Relaxed structures: SrCaNb2O6

In SrCaNb2O6, every Sr atom was replaced by Ba or Pb. Each began in the structure of SrCaNb2O6, and the atoms and the lattice relaxed within its symmetry.

SrCaNb2O6 (P4/mmm), unstable to distortion according to a learned potential, relaxed in WC (SIESTA):
{"group": "P4/mmm", "cell": {"a": 4.005, "c": 8.009}, "sites": [["Ca", "1c", 0.5, 0.5, 0], ["Nb", "2g", 0, 0, 0.2477], ["O", "1a", 0, 0, 0], ["O", "1b", 0, 0, 0.5], ["O", "4i", 0, 0.5, 0.2463], ["Sr", "1d", 0.5, 0.5, 0.5]]}

BaCaNb2O6 (P4/mmm), unstable to distortion according to a learned potential, relaxed in WC (SIESTA):
{"group": "P4/mmm", "cell": {"a": 4.036, "c": 8.06}, "sites": [["Ba", "1d", 0.5, 0.5, 0.5], ["Ca", "1c", 0.5, 0.5, 0], ["Nb", "2g", 0, 0, 0.2446], ["O", "1a", 0, 0, 0], ["O", "1b", 0, 0, 0.5], ["O", "4i", 0, 0.5, 0.2397]]}

PbCaNb2O6 (P4/mmm), unstable to distortion according to a learned potential, relaxed in WC (SIESTA):
{"group": "P4/mmm", "cell": {"a": 4.012, "c": 8.048}, "sites": [["Ca", "1c", 0.5, 0.5, 0], ["Nb", "2g", 0, 0, 0.2452], ["O", "1a", 0, 0, 0], ["O", "1b", 0, 0, 0.5], ["O", "4i", 0, 0.5, 0.2385], ["Pb", "1d", 0.5, 0.5, 0.5]]}

BaCaNb2O6 (P4/mmm), held on the lattice of SrCaNb2O6, relaxed in WC (SIESTA):
{"group": "P4/mmm", "cell": {"a": 4.005, "c": 8.008}, "sites": [["Ba", "1d", 0.5, 0.5, 0.5], ["Ca", "1c", 0.5, 0.5, 0], ["Nb", "2g", 0, 0, 0.2448], ["O", "1a", 0, 0, 0], ["O", "1b", 0, 0, 0.5], ["O", "4i", 0, 0.5, 0.2395]]}
